Orthorhombic YGa2AlN4 from first principles

This crystal was derived from InGa2AlN4 (Cmm2; itself made from GaAlN2 by substitution) by replacing In by Y.

Method
We optimised the atoms and lattice with plane-wave PBE in VASP, keeping the symmetry. We then ran the hybrid HSE06@PBE (GPAW) on the result. For comparison we relaxed it with the machine-learned potential MACE-MPA-0+D3(BJ).

Computing times, on virtual CPUs of a shared server
Method | k-points | One run
PBE (VASP) | 5×5×6 | not given
HSE06@PBE (GPAW) | 3×3×3 | 4.3 min on 4 CPUs
MACE-MPA-0+D3(BJ) | n/a | under 1 s on 1 CPU
One run is the wall time to compute the 16-atom cell from scratch, at fixed geometry with those k-points, plus any analysis of its bands, orbitals and charges, which differs between methods.

The HSE06@PBE k-mesh misses a band edge, which was reached by a step of 0.15 eV along the PBE bands. A review of the runs doubts the band gap from HSE06@PBE (GPAW), as the step to a band edge, which was taken from another method's bands, may not hold here.

Structure
The crystal is orthorhombic (Cmm2). Its primitive cell in extended XYZ format, in Å:
16
Lattice="3.3763 -6.6307 0 3.3763 6.6307 0 0 0 4.6211" pbc="T T T"
N 3.376 3.51 3.503
N 5.247 -1.661 1.111
N 3.376 -3.51 3.503
N 1.506 -1.661 1.111
N 3.376 0 3.773
N 1.506 1.661 1.111
N 0 0 3.324
N 5.247 1.661 1.111
Al 3.376 5.008 2.28
Al 3.376 -5.008 2.28
Ga 1.688 3.315 4.614
Ga 1.688 -3.315 4.614
Ga 1.563 0 0.009
Ga 5.19 0 0.009
Y 3.376 -1.675 2.307
Y 3.376 1.675 2.307

Properties
Band gap (eV): PBE gives 1.57, HSE06@PBE gives 2.70
Formation energy (eV/atom): PBE gives −0.829, MACE-MPA-0+D3(BJ) gives −0.971
Volume per atom (Å³): PBE gives 12.93, MACE-MPA-0+D3(BJ) gives 12.54
Bulk modulus (GPa): MACE-MPA-0+D3(BJ) gives 149

In PBE the gap is indirect; the valence edge is mainly N p; the conduction edge is mainly N s and Ga s.

Stability
At 0 K, MACE-MPA-0+D3(BJ) finds no imaginary vibration in a supercell of 32 atoms.